Relaxed structures: ZrTa3Si4

In ZrTa3Si4, every Ta atom was replaced by Nb, Mo or Hf. Each began in the structure of ZrTa3Si4, and the atoms and the lattice relaxed within its symmetry.

ZrHf3Si4 (Pmm2), held on the lattice of ZrTa3Si4, relaxed in PBEsol (VASP):
{"group": "Pmm2", "cell": {"a": 3.379, "b": 7.913, "c": 4.831}, "sites": [["Hf", "1a", 0, 0, 0.0677], ["Hf", "1b", 0, 0.5, 0.0241], ["Hf", "1c", 0.5, 0, 0.5651], ["Si", "2g", 0, 0.2485, 0.599], ["Si", "2h", 0.5, 0.2499, 0.0158], ["Zr", "1d", 0.5, 0.5, 0.5194]]}
